Relaxed structures: Pd5CuAs

In Pd5CuAs, one As atom in 4 was replaced by Al, Si or Ge. All runs used one cell of 28 atoms, in which the atoms and the lattice relaxed.

Pd5CuAs (P4/mmm), relaxed in r2SCAN+D3(BJ)-ATM:
{"group": "P4/mmm", "cell": {"a": 3.942, "c": 6.782}, "sites": [["As", "1b", 0, 0, 0.5], ["Cu", "1c", 0.5, 0.5, 0], ["Pd", "1a", 0, 0, 0], ["Pd", "4i", 0, 0.5, 0.2788]]}

Pd5CuAs (P4/mmm), relaxed in HSE06:
{"group": "P4/mmm", "cell": {"a": 3.958, "c": 6.8}, "sites": [["As", "1b", 0, 0, 0.5], ["Cu", "1c", 0.5, 0.5, 0], ["Pd", "1a", 0, 0, 0], ["Pd", "4i", 0, 0.5, 0.2832]]}

Al substituting for As in Pd5CuAs (P4/mmm), 1 in 4, relaxed in r2SCAN:
{"group": "I4/mmm", "cell": {"a": 7.922, "c": 13.526}, "sites": [["Al", "2a", 0, 0, 0], ["As", "2b", 0, 0, 0.5], ["As", "4c", 0, 0.5, 0], ["Cu", "8f", 0.25, 0.25, 0.25], ["Pd", "4d", 0, 0.5, 0.25], ["Pd", "4e", 0, 0, 0.2478], ["Pd", "16n", 0, 0.2494, 0.3892], ["Pd", "16n", 0, 0.2505, 0.1098]]}

Al substituting for As in Pd5CuAs (P4/mmm), 1 in 4, relaxed in PBEsol:
{"group": "I4/mmm", "cell": {"a": 7.852, "c": 13.478}, "sites": [["Al", "2a", 0, 0, 0], ["As", "2b", 0, 0, 0.5], ["As", "4c", 0, 0.5, 0], ["Cu", "8f", 0.25, 0.25, 0.25], ["Pd", "4d", 0, 0.5, 0.25], ["Pd", "4e", 0, 0, 0.2481], ["Pd", "16n", 0, 0.2495, 0.3892], ["Pd", "16n", 0, 0.2508, 0.1103]]}

Al substituting for As in Pd5CuAs (P4/mmm), 1 in 4, relaxed in HSE06:
{"group": "I4/mmm", "cell": {"a": 7.954, "c": 13.457}, "sites": [["Al", "2a", 0, 0, 0], ["As", "2b", 0, 0, 0.5], ["As", "4c", 0, 0.5, 0], ["Cu", "8f", 0.25, 0.25, 0.25], ["Pd", "4d", 0, 0.5, 0.25], ["Pd", "4e", 0, 0, 0.2479], ["Pd", "16n", 0, 0.2493, 0.3914], ["Pd", "16n", 0, 0.2511, 0.1082]]}

Si substituting for As in Pd5CuAs (P4/mmm), 1 in 4, relaxed in r2SCAN:
{"group": "I4/mmm", "cell": {"a": 7.895, "c": 13.54}, "sites": [["As", "2b", 0, 0, 0.5], ["As", "4c", 0, 0.5, 0], ["Cu", "8f", 0.25, 0.25, 0.25], ["Pd", "4d", 0, 0.5, 0.25], ["Pd", "4e", 0, 0, 0.2491], ["Pd", "16n", 0, 0.2468, 0.1075], ["Pd", "16n", 0, 0.2503, 0.3892], ["Si", "2a", 0, 0, 0]]}

Si substituting for As in Pd5CuAs (P4/mmm), 1 in 4, relaxed in PBEsol:
{"group": "I4/mmm", "cell": {"a": 7.837, "c": 13.446}, "sites": [["As", "2b", 0, 0, 0.5], ["As", "4c", 0, 0.5, 0], ["Cu", "8f", 0.25, 0.25, 0.25], ["Pd", "4d", 0, 0.5, 0.25], ["Pd", "4e", 0, 0, 0.2491], ["Pd", "16n", 0, 0.2472, 0.108], ["Pd", "16n", 0, 0.2503, 0.3891], ["Si", "2a", 0, 0, 0]]}

Si substituting for As in Pd5CuAs (P4/mmm), 1 in 4, relaxed in HSE06:
{"group": "I4/mmm", "cell": {"a": 7.912, "c": 13.514}, "sites": [["As", "2b", 0, 0, 0.5], ["As", "4c", 0, 0.5, 0], ["Cu", "8f", 0.25, 0.25, 0.25], ["Pd", "4d", 0, 0.5, 0.25], ["Pd", "4e", 0, 0, 0.2494], ["Pd", "16n", 0, 0.2469, 0.1061], ["Pd", "16n", 0, 0.2504, 0.3915], ["Si", "2a", 0, 0, 0]]}

Ge substituting for As in Pd5CuAs (P4/mmm), 1 in 4, relaxed in r2SCAN:
{"group": "I4/mmm", "cell": {"a": 7.911, "c": 13.587}, "sites": [["As", "2b", 0, 0, 0.5], ["As", "4c", 0, 0.5, 0], ["Cu", "8f", 0.25, 0.25, 0.25], ["Ge", "2a", 0, 0, 0], ["Pd", "4d", 0, 0.5, 0.25], ["Pd", "4e", 0, 0, 0.2492], ["Pd", "16n", 0, 0.2498, 0.3894], ["Pd", "16n", 0, 0.2502, 0.1103]]}

Ge substituting for As in Pd5CuAs (P4/mmm), 1 in 4, relaxed in PBEsol:
{"group": "I4/mmm", "cell": {"a": 7.851, "c": 13.495}, "sites": [["As", "2b", 0, 0, 0.5], ["As", "4c", 0, 0.5, 0], ["Cu", "8f", 0.25, 0.25, 0.25], ["Ge", "2a", 0, 0, 0], ["Pd", "4d", 0, 0.5, 0.25], ["Pd", "4e", 0, 0, 0.2493], ["Pd", "16n", 0, 0.2497, 0.3893], ["Pd", "16n", 0, 0.2504, 0.1106]]}

Ge substituting for As in Pd5CuAs (P4/mmm), 1 in 4, relaxed in r2SCAN+D3(BJ)-ATM:
{"group": "I4/mmm", "cell": {"a": 7.891, "c": 13.528}, "sites": [["As", "2b", 0, 0, 0.5], ["As", "4c", 0, 0.5, 0], ["Cu", "8f", 0.25, 0.25, 0.25], ["Ge", "2a", 0, 0, 0], ["Pd", "4d", 0, 0.5, 0.25], ["Pd", "4e", 0, 0, 0.2492], ["Pd", "16n", 0, 0.2497, 0.3894], ["Pd", "16n", 0, 0.2502, 0.1102]]}

Ge substituting for As in Pd5CuAs (P4/mmm), 1 in 4, relaxed in HSE06:
{"group": "I4/mmm", "cell": {"a": 7.937, "c": 13.531}, "sites": [["As", "2b", 0, 0, 0.5], ["As", "4c", 0, 0.5, 0], ["Cu", "8f", 0.25, 0.25, 0.25], ["Ge", "2a", 0, 0, 0], ["Pd", "4d", 0, 0.5, 0.25], ["Pd", "4e", 0, 0, 0.2493], ["Pd", "16n", 0, 0.2497, 0.3916], ["Pd", "16n", 0, 0.2506, 0.1084]]}
